Relaxed structures: Ga4NPAs2

In Ga4NPAs2, a fraction x of the Ga atoms was replaced by Al. Every composition used one cell of 8 atoms with 4 of these sites, and the atoms and the lattice relaxed.

Ga4NPAs2 (I-42m), relaxed in r2SCAN (VASP):
{"group": "I-42m", "cell": {"a": 5.331, "c": 10.57}, "sites": [["As", "4d", 0, 0.5, 0.25], ["Ga", "8i", 0.2182, 0.2182, 0.6103], ["N", "2b", 0, 0, 0.5], ["P", "2a", 0, 0, 0]]}

Ga4NPAs2 (I-42m), relaxed in PBEsol (VASP):
{"group": "I-42m", "cell": {"a": 5.323, "c": 10.54}, "sites": [["As", "4d", 0, 0.5, 0.25], ["Ga", "8i", 0.2175, 0.2175, 0.6098], ["N", "2b", 0, 0, 0.5], ["P", "2a", 0, 0, 0]]}

Ga4NPAs2 (I-42m), relaxed in mBEEF (VASP):
{"group": "I-42m", "cell": {"a": 5.344, "c": 10.592}, "sites": [["As", "4d", 0, 0.5, 0.25], ["Ga", "8i", 0.2199, 0.2199, 0.6091], ["N", "2b", 0, 0, 0.5], ["P", "2a", 0, 0, 0]]}

Ga4NPAs2 (I-42m), relaxed in r2SCAN0 (VASP):
{"group": "I-42m", "cell": {"a": 5.299, "c": 10.507}, "sites": [["As", "4d", 0, 0.5, 0.25], ["Ga", "8i", 0.218, 0.218, 0.6102], ["N", "2b", 0, 0, 0.5], ["P", "2a", 0, 0, 0]]}

Ga4NPAs2 (I-42m), relaxed in HSE06 (VASP):
{"group": "I-42m", "cell": {"a": 5.333, "c": 10.573}, "sites": [["As", "4d", 0, 0.5, 0.25], ["Ga", "8i", 0.2176, 0.2176, 0.61], ["N", "2b", 0, 0, 0.5], ["P", "2a", 0, 0, 0]]}

Ga4NPAs2 (I-42m), relaxed in AM05 (SIESTA):
{"group": "I-42m", "cell": {"a": 5.35, "c": 10.627}, "sites": [["As", "4d", 0, 0.5, 0.25], ["Ga", "8i", 0.2182, 0.2182, 0.6098], ["N", "2b", 0, 0, 0.5], ["P", "2a", 0, 0, 0]]}

AlGa3NPAs2 (Cm), relaxed in r2SCAN (VASP):
{"group": "Cm", "cell": {"a": 7.523, "b": 7.532, "c": 6.471, "beta": 125.43}, "sites": [["Al", "2a", 0.1077, 0.5, 0.7887], ["As", "4b", 0.0003, 0.2534, 0.5011], ["Ga", "2a", 0.17, 0, 0.7752], ["Ga", "4b", 0.1107, 0.2811, 0.2207], ["N", "2a", 0.002, 0.5, 0.9961], ["P", "2a", 0.4983, 0.5, 0.9964]]}

AlGa3NPAs2 (Cm), relaxed in PBEsol (VASP):
{"group": "Cm", "cell": {"a": 7.521, "b": 7.521, "c": 6.463, "beta": 125.52}, "sites": [["Al", "2a", 0.1079, 0.5, 0.7898], ["As", "4b", 0.0001, 0.2532, 0.5008], ["Ga", "2a", 0.1715, 0, 0.7761], ["Ga", "4b", 0.11, 0.2817, 0.2197], ["N", "2a", 0.0014, 0.5, 0.9971], ["P", "2a", 0.4989, 0.5, 0.9961]]}

AlGa3NPAs2 (Cm), relaxed in r2SCAN0 (VASP):
{"group": "Cm", "cell": {"a": 7.482, "b": 7.488, "c": 6.436, "beta": 125.45}, "sites": [["Al", "2a", 0.393, 0, 0.2117], ["As", "4b", 0.4997, 0.2469, 0.4991], ["Ga", "2a", 0.3295, 0.5, 0.2243], ["Ga", "4b", 0.3892, 0.2187, 0.7795], ["N", "2a", 0.4982, 0, 0.0035], ["P", "2a", 0.0015, 0, 0.0033]]}

AlGa3NPAs2 (Cm), relaxed in HSE06 (VASP):
{"group": "Cm", "cell": {"a": 7.524, "b": 7.531, "c": 6.471, "beta": 125.43}, "sites": [["Al", "2a", 0.1073, 0.5, 0.7886], ["As", "4b", 0.0003, 0.2533, 0.5011], ["Ga", "2a", 0.1712, 0, 0.7759], ["Ga", "4b", 0.1105, 0.2818, 0.2201], ["N", "2a", 0.0019, 0.5, 0.9965], ["P", "2a", 0.4981, 0.5, 0.9965]]}

Al2Ga2NPAs2 (C2), relaxed in r2SCAN (VASP):
{"group": "C2", "cell": {"a": 11.789, "b": 5.306, "c": 5.317, "beta": 116.67}, "sites": [["Al", "4c", 0.1057, 0.2862, 0.392], ["As", "4c", 0.2498, 0.0008, 0.7427], ["Ga", "4c", 0.1126, 0.7179, 0.8316], ["N", "2b", 0, 0.4905, 0.5], ["P", "2a", 0, 0.9998, 0]]}

Al2Ga2NPAs2 (C2), relaxed in PBEsol (VASP):
{"group": "C2", "cell": {"a": 11.775, "b": 5.306, "c": 5.316, "beta": 116.8}, "sites": [["Al", "4c", 0.1052, 0.2868, 0.3914], ["As", "4c", 0.2497, 0.0008, 0.7433], ["Ga", "4c", 0.1121, 0.717, 0.8298], ["N", "2b", 0, 0.4928, 0.5], ["P", "2a", 0, 0.9981, 0]]}

Al2Ga2NPAs2 (C2), relaxed in mBEEF (VASP):
{"group": "C2", "cell": {"a": 11.798, "b": 5.307, "c": 5.318, "beta": 116.7}, "sites": [["Al", "4c", 0.105, 0.287, 0.3917], ["As", "4c", 0.249, 0.9996, 0.739], ["Ga", "4c", 0.1146, 0.7167, 0.8369], ["N", "2b", 0, 0.4912, 0.5], ["P", "2a", 0, 0.0021, 0]]}

Al2Ga2NPAs2 (C2), relaxed in r2SCAN0 (VASP):
{"group": "C2", "cell": {"a": 11.725, "b": 5.278, "c": 5.287, "beta": 116.7}, "sites": [["Al", "4c", 0.106, 0.2865, 0.3929], ["As", "4c", 0.2498, 0.0002, 0.7433], ["Ga", "4c", 0.1124, 0.7176, 0.8315], ["N", "2b", 0, 0.4917, 0.5], ["P", "2a", 0, 0.9996, 0]]}

Al2Ga2NPAs2 (C2), relaxed in HSE06 (VASP):
{"group": "C2", "cell": {"a": 11.78, "b": 5.306, "c": 5.315, "beta": 116.68}, "sites": [["Al", "4c", 0.1058, 0.2864, 0.3924], ["As", "4c", 0.2498, 0.0007, 0.7429], ["Ga", "4c", 0.1122, 0.7171, 0.8304], ["N", "2b", 0, 0.4915, 0.5], ["P", "2a", 0, 0.0002, 0]]}

Al2Ga2NPAs2 (C2), relaxed in AM05 (SIESTA):
{"group": "C2", "cell": {"a": 11.839, "b": 5.327, "c": 5.334, "beta": 116.73}, "sites": [["Al", "4c", 0.1055, 0.2859, 0.3911], ["As", "4c", 0.2497, 0.0007, 0.7426], ["Ga", "4c", 0.112, 0.7174, 0.8305], ["N", "2b", 0, 0.4924, 0.5], ["P", "2a", 0, 0.9995, 0]]}

Al3GaNPAs2 (Cm), relaxed in r2SCAN (VASP):
{"group": "Cm", "cell": {"a": 7.51, "b": 7.499, "c": 6.448, "beta": 125.53}, "sites": [["Al", "2a", 0.3912, 0, 0.2114], ["Al", "4b", 0.3921, 0.2129, 0.7848], ["As", "4b", 0.0012, 0.2538, 0.5014], ["Ga", "2a", 0.3329, 0.5, 0.226], ["N", "2a", 0.4915, 0, 0.9944], ["P", "2a", 0.4977, 0.5, 0.9957]]}

Al3GaNPAs2 (Cm), relaxed in PBEsol (VASP):
{"group": "Cm", "cell": {"a": 7.51, "b": 7.508, "c": 6.443, "beta": 125.65}, "sites": [["Al", "2a", 0.1091, 0.5, 0.7894], ["Al", "4b", 0.107, 0.2875, 0.2142], ["As", "4b", 0.499, 0.2466, 0.499], ["Ga", "2a", 0.1691, 0, 0.7753], ["N", "2a", 0.0066, 0.5, 0.0043], ["P", "2a", 0.0033, 0, 0.0045]]}

Al3GaNPAs2 (Cm), relaxed in r2SCAN0 (VASP):
{"group": "Cm", "cell": {"a": 7.467, "b": 7.462, "c": 6.415, "beta": 125.53}, "sites": [["Al", "2a", 0.392, 0, 0.2121], ["Al", "4b", 0.3919, 0.2127, 0.7847], ["As", "4b", 0.0007, 0.2534, 0.501], ["Ga", "2a", 0.3323, 0.5, 0.2253], ["N", "2a", 0.4926, 0, 0.9951], ["P", "2a", 0.4978, 0.5, 0.996]]}

Al3GaNPAs2 (Cm), relaxed in HSE06 (VASP):
{"group": "Cm", "cell": {"a": 7.506, "b": 7.497, "c": 6.443, "beta": 125.54}, "sites": [["Al", "2a", 0.3916, 0, 0.2115], ["Al", "4b", 0.3922, 0.2126, 0.785], ["As", "4b", 0.0011, 0.2537, 0.5013], ["Ga", "2a", 0.3313, 0.5, 0.2249], ["N", "2a", 0.4926, 0, 0.9951], ["P", "2a", 0.498, 0.5, 0.9959]]}

Al4NPAs2 (I-42m), relaxed in PBEsol (VASP):
{"group": "I-42m", "cell": {"a": 5.304, "c": 10.444}, "sites": [["Al", "8i", 0.2133, 0.2133, 0.6073], ["As", "4d", 0, 0.5, 0.25], ["N", "2b", 0, 0, 0.5], ["P", "2a", 0, 0, 0]]}

Al4NPAs2 (I-42m), relaxed in mBEEF (VASP):
{"group": "I-42m", "cell": {"a": 5.286, "c": 10.447}, "sites": [["Al", "8i", 0.2138, 0.2138, 0.6079], ["As", "4d", 0, 0.5, 0.25], ["N", "2b", 0, 0, 0.5], ["P", "2a", 0, 0, 0]]}

Al4NPAs2 (I-42m), relaxed in r2SCAN0 (VASP):
{"group": "I-42m", "cell": {"a": 5.27, "c": 10.412}, "sites": [["Al", "8i", 0.2136, 0.2136, 0.6079], ["As", "4d", 0, 0.5, 0.25], ["N", "2b", 0, 0, 0.5], ["P", "2a", 0, 0, 0]]}

Al4NPAs2 (I-42m), relaxed in HSE06 (VASP):
{"group": "I-42m", "cell": {"a": 5.294, "c": 10.451}, "sites": [["Al", "8i", 0.2135, 0.2135, 0.6077], ["As", "4d", 0, 0.5, 0.25], ["N", "2b", 0, 0, 0.5], ["P", "2a", 0, 0, 0]]}

Al4NPAs2 (I-42m), relaxed in AM05 (SIESTA):
{"group": "I-42m", "cell": {"a": 5.318, "c": 10.488}, "sites": [["Al", "8i", 0.2139, 0.2139, 0.6075], ["As", "4d", 0, 0.5, 0.25], ["N", "2b", 0, 0, 0.5], ["P", "2a", 0, 0, 0]]}
